Relaxed structures: InGa2Al3P6

One point defect at a time was put into InGa2Al3P6: Al vacancy (site 3 of 3); P vacancy (next to 3 Al and 1 Ga); In vacancy. The perfect cell has 48 atoms. Its lattice was held, and the atoms relaxed.

InGa2Al3P6 (P3m1), relaxed in vdW-DF3-opt2 (Quantum ESPRESSO):
{"group": "P3m1", "cell": {"a": 3.911, "c": 19.387}, "sites": [["Al", "1a", 0, 0, 0.5035], ["Al", "1c", "2/3", "1/3", 0.3404], ["Al", "1c", "2/3", "1/3", 0.9936], ["Ga", "1a", 0, 0, 0.8297], ["Ga", "1c", "2/3", "1/3", 0.6665], ["In", "1a", 0, 0, 0.165], ["P", "1a", 0, 0, 0.0333], ["P", "1a", 0, 0, 0.3805], ["P", "1a", 0, 0, 0.707], ["P", "1c", "2/3", "1/3", 0.2184], ["P", "1c", "2/3", "1/3", 0.5436], ["P", "1c", "2/3", "1/3", 0.8706]]}

InGa2Al3P6 (P3m1), relaxed in r2SCAN+rVV10 (our DFT code):
{"group": "P3m1", "cell": {"a": 3.894, "c": 19.299}, "sites": [["Al", "1a", 0, 0, 0.5037], ["Al", "1c", "2/3", "1/3", 0.3403], ["Al", "1c", "2/3", "1/3", 0.9934], ["Ga", "1a", 0, 0, 0.8296], ["Ga", "1c", "2/3", "1/3", 0.6667], ["In", "1a", 0, 0, 0.165], ["P", "1a", 0, 0, 0.0333], ["P", "1a", 0, 0, 0.3805], ["P", "1a", 0, 0, 0.707], ["P", "1c", "2/3", "1/3", 0.2182], ["P", "1c", "2/3", "1/3", 0.544], ["P", "1c", "2/3", "1/3", 0.8703]]}

A neutral Al vacancy (site 3 of 3) in InGa2Al3P6 (P3m1), 48-atom cell, relaxed in r2SCAN (our DFT code):
{"group": "P3m1", "cell": {"a": 7.809, "c": 19.333}, "sites": [["Al", "1a", 0, 0, 0.9922], ["Al", "1c", "2/3", "1/3", 0.5037], ["Al", "3d", 0.0009, 0.5004, 0.9938], ["Al", "3d", 0.1685, 0.3369, 0.5031], ["Al", "3d", 0.5021, 0.0042, 0.3374], ["Ga", "1a", 0, 0, 0.6651], ["Ga", "1c", "2/3", "1/3", 0.8305], ["Ga", "3d", 0.1667, 0.3334, 0.8293], ["Ga", "3d", 0.5005, 0.0009, 0.667], ["In", "1c", "2/3", "1/3", 0.164], ["In", "3d", 0.1569, 0.3137, 0.1658], ["P", "1a", 0, 0, 0.2355], ["P", "1a", 0, 0, 0.5416], ["P", "1a", 0, 0, 0.8695], ["P", "1c", "2/3", "1/3", 0.0325], ["P", "1c", "2/3", "1/3", 0.3802], ["P", "1c", "2/3", "1/3", 0.708], ["P", "3d", 0.0007, 0.5003, 0.8705], ["P", "3d", 0.0032, 0.5016, 0.2156], ["P", "3d", 0.1659, 0.3318, 0.0335], ["P", "3d", 0.1665, 0.3329, 0.7066], ["P", "3d", 0.1765, 0.3531, 0.3812], ["P", "3d", 0.5007, 0.0013, 0.5445]]}

A neutral Al vacancy (site 3 of 3) in InGa2Al3P6 (P3m1), 48-atom cell, relaxed in PBEsol (our DFT code):
{"group": "P3m1", "cell": {"a": 7.792, "c": 19.271}, "sites": [["Al", "1a", 0, 0, 0.9923], ["Al", "1c", "2/3", "1/3", 0.5028], ["Al", "3d", 0.0002, 0.5001, 0.3397], ["Al", "3d", 0.0005, 0.5003, 0.9947], ["Al", "3d", 0.1674, 0.3348, 0.5009], ["Ga", "1a", 0, 0, 0.665], ["Ga", "1c", "2/3", "1/3", 0.8303], ["Ga", "3d", 0.1669, 0.3339, 0.8293], ["Ga", "3d", 0.5002, 0.0005, 0.6659], ["In", "1c", "2/3", "1/3", 0.1659], ["In", "3d", 0.1551, 0.3101, 0.1667], ["P", "1a", 0, 0, 0.2407], ["P", "1a", 0, 0, 0.5422], ["P", "1a", 0, 0, 0.8691], ["P", "1c", "2/3", "1/3", 0.0338], ["P", "1c", "2/3", "1/3", 0.3794], ["P", "1c", "2/3", "1/3", 0.7071], ["P", "3d", 0.0006, 0.5003, 0.8706], ["P", "3d", 0.0047, 0.5024, 0.2165], ["P", "3d", 0.1656, 0.3313, 0.0342], ["P", "3d", 0.1657, 0.3313, 0.3784], ["P", "3d", 0.1666, 0.3333, 0.7063], ["P", "3d", 0.5001, 0.0002, 0.5432]]}

A neutral Al vacancy (site 3 of 3) in InGa2Al3P6 (P3m1), 48-atom cell, relaxed in vdW-DF3-opt2 (Quantum ESPRESSO):
{"group": "P3m1", "cell": {"a": 7.822, "c": 19.387}, "sites": [["Al", "1a", 0, 0, 0.9923], ["Al", "1c", "2/3", "1/3", 0.5025], ["Al", "3d", 0.0002, 0.5001, 0.3398], ["Al", "3d", 0.0003, 0.5002, 0.9947], ["Al", "3d", 0.1673, 0.3347, 0.5008], ["Ga", "1a", 0, 0, 0.6646], ["Ga", "1c", "2/3", "1/3", 0.8301], ["Ga", "3d", 0.167, 0.3339, 0.8292], ["Ga", "3d", 0.5002, 0.0005, 0.6656], ["In", "1c", "2/3", "1/3", 0.1661], ["In", "3d", 0.1548, 0.3096, 0.1666], ["P", "1a", 0, 0, 0.2413], ["P", "1a", 0, 0, 0.5419], ["P", "1a", 0, 0, 0.8694], ["P", "1c", "2/3", "1/3", 0.0338], ["P", "1c", "2/3", "1/3", 0.3794], ["P", "1c", "2/3", "1/3", 0.7071], ["P", "3d", 0.0005, 0.5002, 0.871], ["P", "3d", 0.0051, 0.5026, 0.2169], ["P", "3d", 0.1657, 0.3313, 0.0339], ["P", "3d", 0.1658, 0.3316, 0.3787], ["P", "3d", 0.1667, 0.3333, 0.7063], ["P", "3d", 0.5001, 0.0002, 0.5428]]}

A neutral Al vacancy (site 3 of 3) in InGa2Al3P6 (P3m1), 48-atom cell, relaxed in r2SCAN+rVV10 (our DFT code):
{"group": "P3m1", "cell": {"a": 7.789, "c": 19.299}, "sites": [["Al", "1a", 0, 0, 0.9921], ["Al", "1c", "2/3", "1/3", 0.5036], ["Al", "3d", 0.0008, 0.5004, 0.9939], ["Al", "3d", 0.1681, 0.3362, 0.5026], ["Al", "3d", 0.5017, 0.0034, 0.3379], ["Ga", "1a", 0, 0, 0.6651], ["Ga", "1c", "2/3", "1/3", 0.8304], ["Ga", "3d", 0.1668, 0.3335, 0.8292], ["Ga", "3d", 0.5004, 0.0008, 0.6668], ["In", "1c", "2/3", "1/3", 0.1641], ["In", "3d", 0.1563, 0.3127, 0.1659], ["P", "1a", 0, 0, 0.2372], ["P", "1a", 0, 0, 0.542], ["P", "1a", 0, 0, 0.8694], ["P", "1c", "2/3", "1/3", 0.0327], ["P", "1c", "2/3", "1/3", 0.3801], ["P", "1c", "2/3", "1/3", 0.7079], ["P", "3d", 0.0007, 0.5003, 0.8706], ["P", "3d", 0.0035, 0.5017, 0.2158], ["P", "3d", 0.1658, 0.3315, 0.0337], ["P", "3d", 0.1665, 0.333, 0.7066], ["P", "3d", 0.1734, 0.3468, 0.3804], ["P", "3d", 0.5005, 0.001, 0.5443]]}

A neutral P vacancy (next to 3 Al and 1 Ga) in InGa2Al3P6 (P3m1), 48-atom cell, spin-polarized, relaxed in r2SCAN (our DFT code):
{"group": "P3m1", "cell": {"a": 7.809, "c": 19.333}, "sites": [["Al", "1a", 0, 0, 0.3413], ["Al", "1a", 0, 0, 0.9932], ["Al", "1c", "2/3", "1/3", 0.5037], ["Al", "3d", 0.0005, 0.5003, 0.9924], ["Al", "3d", 0.0008, 0.5004, 0.3424], ["Al", "3d", 0.1682, 0.3364, 0.5074], ["Ga", "1a", 0, 0, 0.646], ["Ga", "1c", "2/3", "1/3", 0.8296], ["Ga", "3d", 0.0017, 0.5008, 0.6685], ["Ga", "3d", 0.1651, 0.3303, 0.827], ["In", "1c", "2/3", "1/3", 0.1657], ["In", "3d", 0.167, 0.334, 0.1657], ["P", "1a", 0, 0, 0.2192], ["P", "1a", 0, 0, 0.87], ["P", "1c", "2/3", "1/3", 0.0329], ["P", "1c", "2/3", "1/3", 0.3812], ["P", "1c", "2/3", "1/3", 0.7073], ["P", "3d", 0.0001, 0.5, 0.2198], ["P", "3d", 0.0013, 0.5006, 0.8687], ["P", "3d", 0.1629, 0.3258, 0.7034], ["P", "3d", 0.1657, 0.3314, 0.3839], ["P", "3d", 0.1668, 0.3337, 0.0334], ["P", "3d", 0.5014, 0.0029, 0.5456]]}

A neutral P vacancy (next to 3 Al and 1 Ga) in InGa2Al3P6 (P3m1), 48-atom cell, spin-polarized, relaxed in PBEsol (our DFT code):
{"group": "P3m1", "cell": {"a": 7.792, "c": 19.271}, "sites": [["Al", "1a", 0, 0, 0.3411], ["Al", "1a", 0, 0, 0.9936], ["Al", "1c", "2/3", "1/3", 0.5039], ["Al", "3d", 0.0007, 0.5004, 0.9921], ["Al", "3d", 0.0017, 0.5009, 0.3433], ["Al", "3d", 0.1652, 0.3305, 0.5092], ["Ga", "1a", 0, 0, 0.6429], ["Ga", "1c", "2/3", "1/3", 0.8296], ["Ga", "3d", 0.0011, 0.5006, 0.6682], ["Ga", "3d", 0.1646, 0.3292, 0.8263], ["In", "1c", "2/3", "1/3", 0.166], ["In", "3d", 0.1673, 0.3347, 0.1657], ["P", "1a", 0, 0, 0.2186], ["P", "1a", 0, 0, 0.8699], ["P", "1c", "2/3", "1/3", 0.0329], ["P", "1c", "2/3", "1/3", 0.3811], ["P", "1c", "2/3", "1/3", 0.7072], ["P", "3d", 0.0002, 0.5001, 0.2201], ["P", "3d", 0.0019, 0.5009, 0.8679], ["P", "3d", 0.1618, 0.3235, 0.7021], ["P", "3d", 0.1651, 0.3302, 0.385], ["P", "3d", 0.167, 0.334, 0.0335], ["P", "3d", 0.5013, 0.0026, 0.5456]]}

A neutral P vacancy (next to 3 Al and 1 Ga) in InGa2Al3P6 (P3m1), 48-atom cell, spin-polarized, relaxed in r2SCAN+rVV10 (our DFT code):
{"group": "P3m1", "cell": {"a": 7.789, "c": 19.299}, "sites": [["Al", "1a", 0, 0, 0.3412], ["Al", "1a", 0, 0, 0.9932], ["Al", "1c", "2/3", "1/3", 0.5039], ["Al", "3d", 0.0006, 0.5003, 0.9922], ["Al", "3d", 0.0009, 0.5005, 0.3426], ["Al", "3d", 0.1672, 0.3344, 0.5078], ["Ga", "1a", 0, 0, 0.6452], ["Ga", "1c", "2/3", "1/3", 0.8296], ["Ga", "3d", 0.0016, 0.5008, 0.6685], ["Ga", "3d", 0.165, 0.33, 0.8267], ["In", "1c", "2/3", "1/3", 0.1656], ["In", "3d", 0.1671, 0.3342, 0.1655], ["P", "1a", 0, 0, 0.219], ["P", "1a", 0, 0, 0.87], ["P", "1c", "2/3", "1/3", 0.0329], ["P", "1c", "2/3", "1/3", 0.3813], ["P", "1c", "2/3", "1/3", 0.7074], ["P", "3d", 0.0001, 0.5, 0.22], ["P", "3d", 0.0015, 0.5007, 0.8685], ["P", "3d", 0.1626, 0.3251, 0.7031], ["P", "3d", 0.1655, 0.331, 0.3842], ["P", "3d", 0.1669, 0.3337, 0.0334], ["P", "3d", 0.5014, 0.0028, 0.5458]]}

A neutral In vacancy in InGa2Al3P6 (P3m1), 48-atom cell, spin-polarized, relaxed in r2SCAN (our DFT code):
{"group": "P3m1", "cell": {"a": 7.809, "c": 19.333}, "sites": [["Al", "1a", 0, 0, 0.5036], ["Al", "1b", "1/3", "2/3", 0.3401], ["Al", "1b", "1/3", "2/3", 0.9966], ["Al", "3d", 0.3289, 0.1645, 0.3359], ["Al", "3d", 0.3389, 0.1694, 0.996], ["Al", "3d", 0.5004, 0.0008, 0.5016], ["Ga", "1a", 0, 0, 0.8304], ["Ga", "1b", "1/3", "2/3", 0.6658], ["Ga", "3d", 0.0008, 0.5004, 0.8307], ["Ga", "3d", 0.3337, 0.1669, 0.6663], ["In", "3d", 0.505, 0.0101, 0.1705], ["P", "1a", 0, 0, 0.0271], ["P", "1a", 0, 0, 0.3815], ["P", "1a", 0, 0, 0.7074], ["P", "1b", "1/3", "2/3", 0.2183], ["P", "1b", "1/3", "2/3", 0.5426], ["P", "1b", "1/3", "2/3", 0.8724], ["P", "3d", 0, 0.5, 0.0366], ["P", "3d", 0.0004, 0.5002, 0.7076], ["P", "3d", 0.2843, 0.1422, 0.2136], ["P", "3d", 0.3332, 0.1666, 0.8716], ["P", "3d", 0.3341, 0.167, 0.5436], ["P", "3d", 0.5012, 0.0023, 0.3782]]}

A neutral In vacancy in InGa2Al3P6 (P3m1), 48-atom cell, spin-polarized, relaxed in PBEsol (our DFT code):
{"group": "P3m1", "cell": {"a": 7.792, "c": 19.271}, "sites": [["Al", "1a", 0, 0, 0.3398], ["Al", "1a", 0, 0, 0.998], ["Al", "1c", "2/3", "1/3", 0.504], ["Al", "3d", 0.0011, 0.5005, 0.9973], ["Al", "3d", 0.1672, 0.3345, 0.501], ["Al", "3d", 0.5031, 0.0062, 0.3342], ["Ga", "1a", 0, 0, 0.666], ["Ga", "1c", "2/3", "1/3", 0.8308], ["Ga", "3d", 0.0006, 0.5003, 0.6667], ["Ga", "3d", 0.1663, 0.3326, 0.8316], ["In", "3d", 0.1733, 0.3467, 0.1709], ["P", "1a", 0, 0, 0.2176], ["P", "1a", 0, 0, 0.542], ["P", "1a", 0, 0, 0.873], ["P", "1c", "2/3", "1/3", 0.0331], ["P", "1c", "2/3", "1/3", 0.3813], ["P", "1c", "2/3", "1/3", 0.7073], ["P", "3d", 0.0011, 0.5006, 0.5434], ["P", "3d", 0.1665, 0.3329, 0.7077], ["P", "3d", 0.1671, 0.3342, 0.0371], ["P", "3d", 0.1684, 0.3369, 0.3768], ["P", "3d", 0.5005, 0.0009, 0.872], ["P", "3d", 0.5316, 0.0633, 0.2114]]}

A neutral In vacancy in InGa2Al3P6 (P3m1), 48-atom cell, spin-polarized, relaxed in r2SCAN+rVV10 (our DFT code):
{"group": "P3m1", "cell": {"a": 7.789, "c": 19.299}, "sites": [["Al", "1a", 0, 0, 0.34], ["Al", "1a", 0, 0, 0.9969], ["Al", "1c", "2/3", "1/3", 0.5038], ["Al", "3d", 0.0049, 0.5024, 0.9964], ["Al", "3d", 0.1671, 0.3343, 0.5014], ["Al", "3d", 0.5026, 0.0051, 0.3353], ["Ga", "1a", 0, 0, 0.6658], ["Ga", "1c", "2/3", "1/3", 0.8305], ["Ga", "3d", 0.0005, 0.5003, 0.6664], ["Ga", "3d", 0.1663, 0.3326, 0.8309], ["In", "3d", 0.1721, 0.3443, 0.1705], ["P", "1a", 0, 0, 0.2182], ["P", "1a", 0, 0, 0.5425], ["P", "1a", 0, 0, 0.8725], ["P", "1c", "2/3", "1/3", 0.0287], ["P", "1c", "2/3", "1/3", 0.3816], ["P", "1c", "2/3", "1/3", 0.7075], ["P", "3d", 0.0009, 0.5005, 0.5437], ["P", "3d", 0.1665, 0.3329, 0.7077], ["P", "3d", 0.1667, 0.3334, 0.0368], ["P", "3d", 0.168, 0.3361, 0.3778], ["P", "3d", 0.5002, 0.0003, 0.8718], ["P", "3d", 0.5267, 0.0534, 0.2129]]}
